Relaxed structures: RbKH2

Films of RbKH2 with (11-20) faces were cut to different thicknesses. Each has the bulk's composition, and bare surfaces. Indices refer to the conventional cell of the ordered crystal (R-3m). On the cubic axes of the simpler crystal in which K and Rb aren't told apart, (11-20) is of the type {110}. The in-plane lattice was held at the bulk's, and all atoms relaxed.

The (11-20) surface of RbKH2 (R-3m), 4.1 Å film, relaxed in PBE (GPAW):
8
Lattice="7.1773 0.0001 0 -2.3829 6.7549 0 0 0 15.0678" pbc="T T F"
Rb -1.191 3.377 6.492
K 3.589 0 6.797
H 1.275 1.606 6.764
H 3.52 5.149 6.764
H 4.711 1.771 8.304
K 2.397 3.377 8.271
H 0.083 4.984 8.304
Rb 0 0 8.575

The (11-20) surface of RbKH2 (R-3m), 6.2 Å film, relaxed in PBE (GPAW):
12
Lattice="7.1773 0.0001 0 -2.3829 6.7549 0 0 0 17.1355" pbc="T T F"
Rb -1.191 3.377 6.483
H 1.345 1.655 6.624
H 3.45 5.1 6.624
K 3.589 0 6.69
Rb 0 0 8.568
H 4.753 1.718 8.568
K 2.397 3.377 8.568
H 0.042 5.037 8.568
K 3.589 0 10.446
H 1.345 1.655 10.512
H 3.45 5.1 10.512
Rb -1.191 3.377 10.653

The (11-20) surface of RbKH2 (R-3m), 8.3 Å film, relaxed in PBE (GPAW):
16
Lattice="7.1773 0.0001 0 -2.3829 6.7549 0 0 0 19.2033" pbc="T T F"
Rb -1.191 3.377 6.445
K 3.589 0 6.72
H 1.308 1.663 6.666
H 3.486 5.092 6.666
H 4.725 1.718 8.432
H 0.069 5.037 8.432
K 2.397 3.377 8.457
Rb 0 0 8.553
K 3.589 0 10.746
Rb -1.191 3.377 10.65
H 1.261 1.659 10.771
H 3.534 5.095 10.771
H 4.677 1.715 12.537
K 2.397 3.377 12.483
H 0.117 5.04 12.537
Rb 0 0 12.759
